Relaxed structures: HfTaNb2S8

Sheets with different numbers of (100) layers were taken from layered HfTaNb2S8, stacked as in the bulk. Indices refer to the conventional cell of the ordered crystal (C2/m). Each sheet stands free in vacuum, and its atoms and in-plane lattice relaxed.

A sheet of HfTaNb2S8 (C2/m), 1 layer, relaxed in r2SCAN+D3(BJ):
12
Lattice="3.4377 0 0 0 11.9048 0 0 0 16.2036" pbc="T T F"
S 0 9.978 6.538
S 1.719 0.925 6.568
S 1.719 7.019 6.621
S 0 3.862 6.66
Ta 0 0 8.102
Nb 1.719 2.791 8.122
Hf 0 5.952 8.102
Nb 1.719 9.114 8.081
S 0 8.043 9.544
S 1.719 4.886 9.582
S 1.719 10.98 9.636
S 0 1.927 9.665

A sheet of HfTaNb2S8 (C2/m), 1 layer, relaxed in rVV10:
12
Lattice="3.4723 0 0 0 12.0303 0 0 0 16.2036" pbc="T T F"
S 1.736 0.933 6.542
S 0 10.079 6.517
S 0 3.903 6.641
S 1.736 7.094 6.605
Ta 0 0 8.102
Nb 1.736 2.816 8.118
Hf 0 6.015 8.102
Nb 1.736 9.214 8.085
S 1.736 4.936 9.599
S 0 8.127 9.563
S 0 1.951 9.687
S 1.736 11.098 9.661

A sheet of HfTaNb2S8 (C2/m), 2 layers, relaxed in r2SCAN+D3(BJ):
24
Lattice="3.4325 0 0 0 11.8964 0 0 0 22.1093" pbc="T T F"
S 0 9.981 6.547
S 1.716 0.925 6.593
S 1.716 7.024 6.604
S 0 3.843 6.661
Nb 1.716 2.788 8.146
Hf 0 5.944 8.072
Nb 1.716 9.11 8.088
Ta 0 11.89 8.13
S 0 8.025 9.536
S 1.716 4.896 9.568
S 0 1.927 9.687
S 1.716 10.961 9.657
S 1.716 7.044 12.422
S 0 4.075 12.542
S 0 9.906 12.452
S 1.716 0.946 12.574
Hf 1.716 3.027 14.037
Nb 0 6.183 13.963
Ta 1.716 8.977 13.98
Nb 0 11.757 14.021
S 1.716 5.128 15.448
S 0 1.947 15.506
S 0 8.046 15.516
S 1.716 10.887 15.562

A sheet of HfTaNb2S8 (C2/m), 2 layers, relaxed in rVV10:
24
Lattice="3.4696 0 0 0 12.0302 0 0 0 22.1093" pbc="T T F"
S 0 10.094 6.514
S 1.735 0.937 6.558
S 0 3.888 6.633
S 1.735 7.106 6.576
Nb 1.735 2.816 8.136
Hf 0 6.01 8.058
Nb 1.735 9.22 8.079
Ta 0 12.029 8.119
S 0 8.116 9.542
S 1.735 4.954 9.576
S 0 1.955 9.703
S 1.735 11.088 9.672
S 1.735 7.117 12.406
S 0 10.014 12.438
S 0 4.118 12.534
S 1.735 0.956 12.567
Nb 0 6.255 13.973
Ta 1.735 9.073 13.99
Nb 0 11.882 14.03
Hf 1.735 3.062 14.051
S 0 1.966 15.533
S 1.735 5.184 15.476
S 0 8.134 15.552
S 1.735 11.008 15.595
